Crystal record: ZrPdSi2 (P4/mmm)

This crystal was built from TiNiSi2 (Pmc21; itself made from TiSi by substitution) by replacing Ti by Zr, then replacing Ni by Pd.

How was it computed?
The geometry is from PBE (VASP, 450 eV cutoff) under symmetry constraints. Values from the machine-learned potential PET-OMat-S follow a separate relaxation.

Computing times, on virtual CPUs of a shared server
Method | k-points | One run
PBE (VASP) | 10×10×10 | not given
r2SCAN (GPAW) | 10×10×10 | 2.2 min on 4 CPUs
PET-OMat-S | n/a | under 1 s on 1 CPU
One run is the wall time to compute the 4-atom cell from scratch, at fixed geometry with those k-points, plus any analysis of its bands, orbitals and charges, which differs between methods.

A machine-learned potential finds that this structure, once disturbed, distorts and gains at least 41 meV per atom. The density of states is a broadened average over interpolated bands, and can be 20% or more from the value at the Fermi level itself. The Fermi velocity is from interpolated bands, which at times puts it 10 to 20% too low.

Where are the atoms?
The crystal is tetragonal (P4/mmm). Its primitive cell in extended XYZ format, in Å:
4
Lattice="4.1426 0 0 0 4.1426 0 0 0 3.7079" pbc="T T T"
Si 0 2.071 0
Si 2.071 0 0
Zr 2.071 2.071 1.854
Pd 0 0 1.854

What does the calculation predict?
Formation energy (eV/atom): PBE gives −0.562, PET-OMat-S gives −0.567
Volume per atom (Å³): PBE gives 15.91, PET-OMat-S gives 15.85
Bulk modulus (GPa): PET-OMat-S gives 135
Density of states at E_F (states/eV per atom): PBE gives 0.47
Highest phonon at Γ (cm⁻¹): PBE gives 320, PET-OMat-S gives 331
Mean Fermi velocity (10⁵ m/s): PBE gives 5.3

It has no band gap in PBE.

What is known of its stability?
At 0 K, PBE finds no imaginary vibration at the zone centre, though PET-OMat-S finds it unstable, with imaginary vibration in a supercell of 32 atoms (down to 55i cm⁻¹).